Relaxed structures: Pb3SSe2

One point defect at a time was put into Pb3SSe2: Se-on-Pb antisite (site 2 of 2); Se interstitial. The perfect cell has 36 atoms. Its lattice was held, and the atoms relaxed.

A neutral Se-on-Pb antisite (site 2 of 2) in Pb3SSe2 (C2/c), 36-atom cell, relaxed in HSE06:
36
Lattice="1.2441 -6.4806 7.0473 1.2441 6.4806 7.0473 -9.968 0 7.0481" pbc="T T T"
S -0.781 0.893 1.887
Pb 0.538 -0.97 3.358
Pb -2.974 1.007 3.44
Se -1.924 3.232 5.335
S -1.861 -1.161 5.386
Pb -0.697 -3.191 7.004
Pb -4.289 -1.068 7.04
Pb -0.686 1.044 7.038
Pb -0.566 5.344 6.976
Se -3.038 -3.23 8.809
Se -6.894 -1.027 8.788
Se 0.615 -1.068 8.863
S -3.123 1.09 8.904
Se 0.632 3.137 8.891
Se -3.155 5.433 8.933
Se -6.767 3.368 8.993
Pb -5.648 -3.145 10.316
Pb -5.573 1.093 10.502
Pb -9.345 3.186 10.543
Pb -1.919 3.201 10.544
Pb -1.919 -1.014 10.605
S -8.328 5.056 12.257
S -4.339 -1.047 12.424
Se -8.121 0.994 12.388
Se -0.597 1.082 12.397
Se -4.35 3.282 12.42
Se -4.448 -5.207 12.464
Se -7.82 -3.362 12.485
Se -6.615 -5.194 13.424
Pb -6.958 3.27 13.994
Pb -6.7 -1.02 14.146
Pb -3.209 1.007 14.073
Pb -3.122 -3.118 14.16
S -5.587 1.142 15.92
Pb -8.036 0.961 17.596
Pb -4.505 -1.037 17.692

A neutral Se-on-Pb antisite (site 2 of 2) in Pb3SSe2 (C2/c), 36-atom cell, relaxed in PBEsol:
36
Lattice="1.2291 -6.4084 6.9698 1.2291 6.4084 6.9698 -9.8584 0 6.9725" pbc="T T T"
S -0.744 0.937 1.82
Pb 0.547 -0.961 3.341
Pb -2.94 1 3.428
Pb 0.607 3.145 3.467
S -1.82 -1.147 5.275
Pb -0.572 5.291 6.943
Pb -0.629 -3.199 6.961
Pb -4.212 -1.022 6.955
Pb -0.685 1.037 6.975
Se -6.839 -0.946 8.605
Se -3.053 -3.221 8.711
Se 0.588 -1.076 8.738
S -3.094 1.083 8.759
Se 0.622 3.103 8.792
Se -3.116 5.374 8.811
Se -6.717 3.315 8.87
Pb -5.588 -3.055 10.242
Pb -5.51 1.089 10.423
Pb -1.92 -1.011 10.503
Pb -1.879 3.188 10.456
S -8.224 5.051 12.129
Se -4.332 -5.166 12.244
Se -0.68 -3.201 12.228
S -4.332 -1.067 12.226
Se -8.029 0.982 12.233
Se -0.615 1.063 12.254
Se -4.312 3.25 12.268
Se -7.787 -3.386 12.386
Se -6.468 -5.202 13.355
Pb -3.19 0.999 13.938
Pb -6.861 3.233 13.877
Pb -3.093 -3.115 14.023
Pb -6.654 -1.021 14.016
S -5.55 1.146 15.734
Pb -4.486 -1.016 17.521
Pb -7.936 0.934 17.457

A neutral Se-on-Pb antisite (site 2 of 2) in Pb3SSe2 (C2/c), 36-atom cell, relaxed in r2SCAN:
36
Lattice="1.2456 -6.4866 7.0539 1.2456 6.4866 7.0539 -9.9798 0 7.0547" pbc="T T T"
S -0.766 0.901 1.868
Pb 0.552 -0.977 3.358
Pb -2.973 1.009 3.443
Se -1.933 3.231 5.34
S -1.862 -1.162 5.384
Pb -0.685 -3.199 7.014
Pb -4.286 -1.06 7.04
Pb -0.687 1.043 7.045
Pb -0.568 5.349 6.991
Se -3.048 -3.233 8.818
Se -6.908 -1.017 8.783
Se 0.615 -1.072 8.874
S -3.129 1.09 8.908
Se 0.632 3.135 8.905
Se -3.164 5.438 8.948
Se -6.782 3.367 9.005
Pb -5.652 -3.136 10.326
Pb -5.581 1.095 10.514
Pb -9.359 3.179 10.545
Pb -1.925 -1.018 10.62
Pb -1.918 3.208 10.559
S -8.343 5.058 12.278
S -4.349 -1.055 12.43
Se -8.131 0.99 12.399
Se -0.598 1.081 12.414
Se -4.357 3.284 12.434
Se -4.432 -5.211 12.459
Se -7.85 -3.346 12.492
Se -6.62 -5.199 13.416
Pb -6.963 3.27 14.014
Pb -3.215 1.007 14.091
Pb -3.127 -3.128 14.178
Pb -6.714 -1.023 14.164
S -5.593 1.146 15.941
Pb -8.041 0.959 17.626
Pb -4.517 -1.034 17.719

A neutral Se-on-Pb antisite (site 2 of 2) in Pb3SSe2 (C2/c), 36-atom cell, relaxed in r2SCAN+rVV10:
36
Lattice="1.2363 -6.4495 7.0134 1.2363 6.4495 7.0134 -9.9187 0 7.0166" pbc="T T T"
S -0.75 0.911 1.835
Pb 0.555 -0.974 3.351
Pb -2.954 1.002 3.435
Pb 0.612 3.152 3.476
S -1.839 -1.16 5.326
Pb -0.654 -3.2 6.992
Pb -4.255 -1.035 7.003
Pb -0.688 1.038 7.017
Pb -0.57 5.314 6.972
Se -6.87 -0.986 8.7
Se -3.048 -3.225 8.761
Se 0.608 -1.07 8.809
S -3.112 1.088 8.829
Se 0.626 3.113 8.85
Se -6.751 3.341 8.944
Se -3.146 5.409 8.887
Pb -5.61 -3.087 10.286
Pb -5.549 1.089 10.478
Pb -1.895 3.2 10.518
Pb -1.923 -1.019 10.573
S -8.29 5.04 12.211
Se -0.69 -3.232 12.309
S -4.337 -1.062 12.328
Se -8.079 0.985 12.317
Se -0.601 1.07 12.337
Se -4.399 -5.181 12.361
Se -7.829 -3.328 12.421
Se -4.335 3.267 12.353
Se -6.578 -5.174 13.353
Pb -3.201 1.003 14.023
Pb -6.908 3.248 13.959
Pb -3.11 -3.129 14.115
Pb -6.683 -1.015 14.103
S -5.566 1.148 15.841
Pb -4.503 -1.031 17.632
Pb -7.986 0.942 17.555

A neutral Se interstitial in Pb3SSe2 (C2/c), 36-atom cell, relaxed in HSE06:
37
Lattice="1.2441 -6.4806 7.0473 1.2441 6.4806 7.0473 -9.968 0 7.0481" pbc="T T T"
S 0.336 1.119 2.402
Pb 0.606 -1.29 3.685
S -1.897 -0.977 5.085
Se -5.652 1.068 5.311
Pb -0.748 -2.904 6.879
Pb -0.601 5.128 6.851
Pb -0.718 1.063 6.993
Pb -4.366 -1.053 7.068
Pb -8.033 1.024 7.07
Se -0.23 -5.365 8.236
Se -3.225 -3.241 8.768
Se -6.748 -1.11 8.833
Se 0.62 -1.056 8.805
S -3.059 1.106 8.783
Se -6.745 3.232 8.844
Se 0.62 3.16 8.803
Pb -1.974 -1.004 10.546
Pb -1.921 3.185 10.514
Pb -2.014 -5.463 10.58
Pb -5.582 -3.212 10.594
Pb -5.566 1.057 10.575
Se -0.659 -3.335 12.133
S -4.361 -1.138 12.333
Se -0.702 1.063 12.329
Se -4.36 3.294 12.332
Se -8.011 1.062 12.367
Se -8.078 -3.298 12.502
S -8.076 5.475 12.503
Pb -3.154 -3.218 14.067
Pb -6.747 -1 14.121
Pb -3.155 1.055 14.085
Pb -6.799 3.18 14.151
Se -1.981 -1.121 15.824
S -5.669 1.108 15.893
Pb -4.373 -1.062 17.599
Pb -8 1.06 17.683
Pb -7.979 -2.96 17.755

A neutral Se interstitial in Pb3SSe2 (C2/c), 36-atom cell, relaxed in PBEsol:
37
Lattice="1.2291 -6.4084 6.9698 1.2291 6.4084 6.9698 -9.8584 0 6.9725" pbc="T T T"
S 0.279 1.108 2.51
Pb 0.607 -1.341 3.614
S -1.941 -0.981 5.009
Pb -0.759 -2.818 6.81
Pb -0.621 5.005 6.811
Pb -0.719 1.038 6.86
Pb -4.305 -1.022 6.964
Pb -7.983 1.021 7.077
Se -0.158 -5.302 8.017
Se -3.162 -3.174 8.669
Se -6.71 -1.12 8.746
Se 0.614 -0.988 8.711
S -3.057 1.098 8.667
Se 0.615 3.052 8.708
Se -6.697 3.219 8.746
Pb -1.971 -5.393 10.373
Pb -1.959 -0.975 10.43
Pb -1.898 3.147 10.415
Pb -5.531 -3.185 10.492
Pb -5.498 1.039 10.451
Se -0.696 -3.286 11.979
Se -4.362 -5.352 12.215
S -4.311 -1.091 12.2
Se -7.963 1.055 12.195
Se -0.641 1.055 12.241
Se -4.31 3.233 12.199
Se -7.945 -3.244 12.383
S -7.924 5.396 12.384
Pb -3.116 -3.201 13.899
Pb -3.139 1.036 13.946
Pb -6.671 -0.974 13.972
Pb -6.73 3.146 13.982
Se -1.921 -1.14 15.636
S -5.567 1.1 15.736
Pb -4.347 -1.038 17.434
Pb -7.887 -2.874 17.561
Pb -7.907 1.036 17.55

A neutral Se interstitial in Pb3SSe2 (C2/c), 36-atom cell, relaxed in r2SCAN:
37
Lattice="1.2456 -6.4866 7.0539 1.2456 6.4866 7.0539 -9.9798 0 7.0547" pbc="T T T"
S 0.335 1.12 2.424
Pb 0.605 -1.305 3.682
S -1.906 -0.978 5.081
Se -5.661 1.07 5.318
Pb -0.754 -2.904 6.887
Pb -0.604 5.126 6.862
Pb -0.719 1.061 6.986
Pb -4.368 -1.05 7.071
Pb -8.043 1.028 7.091
Se -0.224 -5.371 8.238
Se -3.23 -3.24 8.775
Se -6.756 -1.114 8.844
Se 0.621 -1.055 8.812
S -3.065 1.108 8.784
Se 0.621 3.157 8.809
Se -6.75 3.239 8.852
Pb -1.925 3.192 10.524
Pb -2.019 -5.466 10.58
Pb -5.593 -3.219 10.606
Pb -1.98 -1.005 10.552
Pb -5.57 1.057 10.587
Se -0.661 -3.338 12.138
S -4.365 -1.135 12.344
Se -0.702 1.064 12.335
Se -4.364 3.296 12.343
Se -8.018 1.064 12.382
Se -8.083 -3.302 12.519
S -8.077 5.481 12.524
Pb -3.153 -3.225 14.078
Pb -6.753 -1.002 14.136
Pb -3.164 1.054 14.097
Pb -6.806 3.187 14.161
Se -1.982 -1.125 15.836
S -5.67 1.11 15.913
Pb -4.382 -1.058 17.619
Pb -8.011 1.058 17.71
Pb -7.987 -2.952 17.768

A neutral Se interstitial in Pb3SSe2 (C2/c), 36-atom cell, relaxed in r2SCAN+rVV10:
37
Lattice="1.2363 -6.4495 7.0134 1.2363 6.4495 7.0134 -9.9187 0 7.0166" pbc="T T T"
S 0.308 1.117 2.471
Pb 0.614 -1.323 3.645
S -1.921 -0.975 5.04
Se -5.629 1.063 5.288
Pb -0.765 -2.871 6.848
Pb -0.623 5.075 6.84
Pb -0.709 1.049 6.918
Pb -4.33 -1.033 7.015
Pb -8.006 1.028 7.091
Se -0.192 -5.337 8.144
Se -3.204 -3.209 8.723
S -3.062 1.104 8.726
Se -6.728 -1.117 8.8
Se 0.615 -1.034 8.761
Se 0.616 3.114 8.758
Se -6.716 3.23 8.804
Pb -2.004 -5.429 10.48
Pb -1.972 -0.998 10.489
Pb -5.528 1.047 10.523
Pb -1.914 3.177 10.469
Pb -5.568 -3.208 10.552
Se -0.675 -3.316 12.058
S -4.339 -1.115 12.275
Se -7.983 1.058 12.303
Se -0.68 1.058 12.278
Se -4.338 3.269 12.274
Se -8.018 -3.279 12.458
S -8.001 5.448 12.464
Pb -3.13 -3.218 13.992
Pb -3.161 1.044 14.023
Pb -6.712 -0.995 14.06
Pb -6.768 3.175 14.076
Se -1.957 -1.131 15.737
S -5.618 1.106 15.83
Pb -4.372 -1.044 17.535
Pb -7.971 1.047 17.637
Pb -7.932 -2.914 17.67
